Relaxed structures: Ca2LaAuTe4

In Ca2LaAuTe4, every Ca atom was replaced by Zn or Cd. Each began in the structure of Ca2LaAuTe4, and the atoms and the lattice relaxed within its symmetry.

Ca2LaAuTe4 (P2/m), unstable to distortion according to a learned potential, relaxed in r2SCAN (VASP):
{"group": "P2/m", "cell": {"a": 7.8, "b": 4.5, "c": 7.927, "beta": 111.61}, "sites": [["Au", "1a", 0, 0, 0], ["Ca", "1f", 0, 0.5, 0.5], ["Ca", "1g", 0.5, 0, 0.5], ["La", "1e", 0.5, 0.5, 0], ["Te", "2m", 0.2557, 0, 0.7352], ["Te", "2n", 0.2276, 0.5, 0.2279]]}

Ca2LaAuTe4 (P2/m), unstable to distortion according to a learned potential, relaxed in PBEsol (VASP):
{"group": "P2/m", "cell": {"a": 7.67, "b": 4.425, "c": 7.813, "beta": 111.55}, "sites": [["Au", "1a", 0, 0, 0], ["Ca", "1f", 0, 0.5, 0.5], ["Ca", "1g", 0.5, 0, 0.5], ["La", "1e", 0.5, 0.5, 0], ["Te", "2m", 0.2533, 0, 0.7362], ["Te", "2n", 0.2226, 0.5, 0.2242]]}

Zn2LaAuTe4 (P2/m), unstable to distortion according to a learned potential, relaxed in PBEsol (VASP):
{"group": "P2/m", "cell": {"a": 7.01, "b": 4.257, "c": 7.411, "beta": 108.41}, "sites": [["Au", "1a", 0, 0, 0], ["La", "1e", 0.5, 0.5, 0], ["Te", "2m", 0.248, 0, 0.7064], ["Te", "2n", 0.213, 0.5, 0.2504], ["Zn", "1f", 0, 0.5, 0.5], ["Zn", "1g", 0.5, 0, 0.5]]}

Cd2LaAuTe4 (P2/m), unstable to distortion according to a learned potential, relaxed in PBEsol (VASP):
{"group": "P2/m", "cell": {"a": 7.438, "b": 4.345, "c": 7.449, "beta": 109.08}, "sites": [["Au", "1a", 0, 0, 0], ["Cd", "1e", 0.5, 0.5, 0], ["Cd", "1g", 0.5, 0, 0.5], ["La", "1f", 0, 0.5, 0.5], ["Te", "2m", 0.2709, 0, 0.756], ["Te", "2n", 0.2357, 0.5, 0.2144]]}
